Relaxed structures: SrRuGe3

Films of SrRuGe3 were cut with (10-10) or (11-20) faces. Each has the bulk's composition, and bare surfaces. Indices refer to the conventional cell of the ordered crystal (P63/mmc). The in-plane lattice was held at the bulk's, and all atoms relaxed.

SrRuGe3 (P63/mmc), relaxed in r2SCAN+rVV10:
{"group": "P6_3/mmc", "cell": {"a": 6.139, "c": 5.875}, "sites": [["Ge", "6h", 0.1928, 0.3856, 0.75], ["Ru", "2a", 0, 0, 0], ["Sr", "2c", "1/3", "2/3", 0.25]]}

The (10-10) surface of SrRuGe3 (P63/mmc), 10.6 Å film, relaxed in r2SCAN:
20
Lattice="6.1587 0 0 0 5.9033 0 0 0 22.3933" pbc="T T F"
Sr 0 4.428 6.533
Ge 3.079 4.428 6.646
Ge 1.805 1.476 7.063
Ge 4.354 1.476 7.063
Ru 3.079 0.011 8.801
Ru 3.079 2.941 8.801
Ge 1.283 4.428 9.462
Ge 4.875 4.428 9.462
Sr 0 1.476 10.09
Ge 3.079 1.476 10.715
Ge 0 4.428 11.679
Sr 3.079 4.428 12.303
Ge 1.796 1.476 12.931
Ge 4.363 1.476 12.931
Ru 0 2.962 13.592
Ru 0 5.893 13.592
Ge 1.275 4.428 15.33
Ge 4.884 4.428 15.33
Ge 0 1.476 15.747
Sr 3.079 1.476 15.86

The (10-10) surface of SrRuGe3 (P63/mmc), 10.6 Å film, relaxed in PBEsol:
20
Lattice="6.1311 0 0 0 5.8256 0 0 0 22.3933" pbc="T T F"
Sr 0 4.369 6.573
Ge 3.066 4.369 6.642
Ge 1.766 1.456 7.078
Ge 4.365 1.456 7.078
Ru 3.066 0.016 8.795
Ru 3.066 2.897 8.795
Ge 1.278 4.369 9.464
Ge 4.854 4.369 9.464
Sr 0 1.456 10.116
Ge 3.066 1.456 10.717
Ge 0 4.369 11.676
Sr 3.066 4.369 12.277
Ge 1.788 1.456 12.93
Ge 4.343 1.456 12.93
Ru 0 2.929 13.598
Ru 0 5.81 13.598
Ge 1.299 4.369 15.315
Ge 4.832 4.369 15.315
Ge 0 1.456 15.751
Sr 3.066 1.456 15.82

The (10-10) surface of SrRuGe3 (P63/mmc), 10.6 Å film, relaxed in r2SCAN+rVV10:
20
Lattice="6.1388 0 0 0 5.8751 0 0 0 22.3933" pbc="T T F"
Sr 0 4.406 6.552
Ge 3.069 4.406 6.646
Ge 1.79 1.469 7.07
Ge 4.349 1.469 7.07
Ru 3.069 0.009 8.798
Ru 3.069 2.928 8.798
Ge 1.279 4.406 9.476
Ge 4.86 4.406 9.476
Sr 0 1.469 10.092
Ge 3.069 1.469 10.712
Ge 0 4.406 11.681
Sr 3.069 4.406 12.301
Ge 1.791 1.469 12.917
Ge 4.348 1.469 12.917
Ru 0 2.947 13.596
Ru 0 5.866 13.596
Ge 1.279 4.406 15.323
Ge 4.859 4.406 15.323
Ge 0 1.469 15.747
Sr 3.069 1.469 15.841

The (11-20) surface of SrRuGe3 (P63/mmc), 9.2 Å film, relaxed in r2SCAN+rVV10:
30
Lattice="10.6328 0 0 0 5.8751 0 0 0 21.7255" pbc="T T F"
Ge 9.377 1.469 6.565
Ge 1.256 4.406 6.565
Ge 6.993 1.469 7.278
Ge 3.64 4.406 7.278
Sr 1.909 1.469 7.521
Sr 8.724 4.406 7.521
Ru 5.316 0 8.159
Ru 5.316 2.938 8.159
Ge 9.74 1.469 9.052
Ge 0.893 4.406 9.052
Ge 4.162 1.469 9.589
Ge 6.471 4.406 9.589
Ru 0 0 10.863
Ge 1.978 1.469 10.863
Sr 7.114 1.469 10.863
Ru 0 2.938 10.863
Sr 3.519 4.406 10.863
Ge 8.654 4.406 10.863
Ge 4.162 1.469 12.136
Ge 6.471 4.406 12.136
Ge 9.74 1.469 12.674
Ge 0.893 4.406 12.674
Ru 5.316 0 13.567
Ru 5.316 2.938 13.567
Sr 1.909 1.469 14.205
Sr 8.724 4.406 14.205
Ge 6.993 1.469 14.447
Ge 3.64 4.406 14.447
Ge 9.377 1.469 15.16
Ge 1.256 4.406 15.16
